Relaxed structures: Ag2F

The amount of C in Ag2F was varied, by putting it in place of one F atom in cells of 27 and 12 atoms. In each cell the atoms and the lattice relaxed.

Ag2F (P-3m1), relaxed in LDA (CP2K):
{"group": "P-3m1", "cell": {"a": 2.912, "c": 5.695}, "sites": [["Ag", "2d", "1/3", "2/3", 0.6929], ["F", "1a", 0, 0, 0]]}

C substituting for F in Ag2F (P-3m1), 11.1% C, relaxed in PBEsol (Quantum ESPRESSO):
{"group": "R-3m", "cell": {"a": 8.947, "c": 16.785}, "sites": [["Ag", "18h", 0.1056, 0.2112, 0.0938], ["Ag", "18h", 0.1068, 0.5534, 0.105], ["Ag", "18h", 0.1098, 0.2196, 0.771], ["C", "3a", 0, 0, 0], ["F", "6c", 0, 0, 0.3339], ["F", "18f", 0, 0.3459, 0]]}

C substituting for F in Ag2F (P-3m1), 11.1% C, relaxed in LDA (CP2K):
{"group": "R-3m", "cell": {"a": 8.834, "c": 16.687}, "sites": [["Ag", "18h", 0.1062, 0.2125, 0.094], ["Ag", "18h", 0.1075, 0.5538, 0.1045], ["Ag", "18h", 0.1099, 0.2198, 0.7705], ["C", "3a", 0, 0, 0], ["F", "6c", 0, 0, 0.3341], ["F", "18f", 0, 0.3458, 0]]}

C substituting for F in Ag2F (P-3m1), 25% C, relaxed in PBEsol (Quantum ESPRESSO):
{"group": "P-3m1", "cell": {"a": 6.053, "c": 5.441}, "sites": [["Ag", "2d", "1/3", "2/3", 0.3324], ["Ag", "6i", 0.1558, 0.3117, 0.7124], ["C", "1a", 0, 0, 0], ["F", "3e", 0, 0.5, 0]]}

C substituting for F in Ag2F (P-3m1), 25% C, relaxed in r2SCAN (VASP):
{"group": "P-3m1", "cell": {"a": 6.169, "c": 5.411}, "sites": [["Ag", "2d", "1/3", "2/3", 0.6725], ["Ag", "6i", 0.1561, 0.3121, 0.2874], ["C", "1a", 0, 0, 0], ["F", "3e", 0, 0.5, 0]]}

C substituting for F in Ag2F (P-3m1), 25% C, relaxed in LDA (CP2K):
{"group": "P-3m1", "cell": {"a": 5.971, "c": 5.418}, "sites": [["Ag", "2d", "1/3", "2/3", 0.3291], ["Ag", "6i", 0.157, 0.3141, 0.7118], ["C", "1a", 0, 0, 0], ["F", "3e", 0, 0.5, 0]]}
